Relaxed structures: Li2H2OS

In Li2H2OS, every Li atom was replaced by Na, Cu or Ag. Each began in the structure of Li2H2OS, and the atoms and the lattice relaxed within its symmetry.

Li2H2OS (Pm), unstable to distortion according to a learned potential, relaxed in PBE (VASP):
{"group": "Pm", "cell": {"a": 3.521, "b": 3.664, "c": 5.34, "beta": 96.19}, "sites": [["H", "1a", 0.1091, 0, 0.386], ["H", "1b", 0.0777, 0.5, 0.664], ["Li", "1a", 0.5237, 0, 0.7705], ["Li", "1b", 0.2341, 0.5, 0.1274], ["O", "1b", 0.3062, 0.5, 0.7849], ["S", "1a", 0.7491, 0, 0.2672]]}

Na2H2OS (Pm), unstable to distortion according to a learned potential, relaxed in PBE (VASP):
{"group": "Pm", "cell": {"a": 3.84, "b": 4.075, "c": 5.873, "beta": 98.95}, "sites": [["H", "1a", 0.0684, 0, 0.4074], ["H", "1b", 0.0802, 0.5, 0.6451], ["Na", "1a", 0.5915, 0, 0.7561], ["Na", "1b", 0.231, 0.5, 0.1494], ["O", "1b", 0.2778, 0.5, 0.7711], ["S", "1a", 0.7511, 0, 0.2709]]}

Cu2H2OS (Pm), relaxed in PBE (VASP) (doubtful):
{"group": "Pm", "cell": {"a": 4.295, "b": 3.76, "c": 4.41, "beta": 90.04}, "sites": [["Cu", "1a", 0.1762, 0, 0.5921], ["Cu", "1b", 0.9462, 0.5, 0.9342], ["H", "1a", 0.6167, 0, 0.0963], ["H", "1b", 0.4042, 0.5, 0.2629], ["O", "1b", 0.1855, 0.5, 0.3244], ["S", "1a", 0.6713, 0, 0.7902]]}
